Orthorhombic Sn3Ge5C2 from first principles

The starting structure is that of Ge (Fd-3m), with 3/10 of the Ge replaced by Sn and 1/5 of the Ge replaced by C in one ordered arrangement.

VASP relaxed the cell in PBE, with PBE PAW potentials (C, Ge_d, Sn_d), a 520 eV cutoff, Gaussian smearing of 0.1 eV. A copy was also relaxed with the machine-learned potential MACE-MPA-0.

Computing times, on virtual CPUs of a shared server
Method | k-points | One run
PBE (VASP) | 8×8×8 | 3 min on 8 CPUs
revTPSS (VASP) | 8×8×8 | 7.1 min on 4 CPUs
MACE-MPA-0 | n/a | under 1 s on 1 CPU
One run is the wall time to compute the 10-atom cell from scratch, at fixed geometry with those k-points, plus any analysis of its bands, orbitals and charges, which differs between methods.

The density of states is a broadened average over interpolated bands, and can be 20% or more from the value at the Fermi level itself. The formation energy's elemental references include diamond-cubic C. A review of the runs doubts the density of states from PBE (VASP) and revTPSS (VASP), as the k-mesh, or the interpolation on it, may be too coarse.

Formation energy (eV/atom): PBE gives 0.546, MACE-MPA-0 gives 0.461
Volume per atom (Å³): PBE gives 21.91, MACE-MPA-0 gives 21.34
Bulk modulus (GPa): MACE-MPA-0 gives 71
Density of states at E_F (states/eV per atom): PBE gives 0.16

It has no band gap in PBE, and the states at the Fermi level are mainly Ge p and Sn p. With 10×10×10 k-points in place of 8×8×8, PBE gives a density of states at E_F of 0.20 states/eV per atom.

At 0 K, MACE-MPA-0 finds no imaginary vibration in a supercell of 40 atoms. In PBE it is unstable against its elements.

The crystal is orthorhombic (Imm2). Its primitive cell in extended XYZ format, in Å:
10
Lattice="-3.9047 0 0 0 -3.9141 0 -1.9523 1.957 14.3369" pbc="T T T"
C -3.905 0 0.064
C -1.952 0 4.031
Ge -3.905 -1.957 1.049
Ge -3.905 -1.957 6.979
Ge -1.952 0 10.417
Ge -3.905 0 11.873
Ge -3.905 -1.957 13.375
Sn -1.952 -1.957 2.838
Sn -3.905 0 5.236
Sn -1.952 -1.957 8.655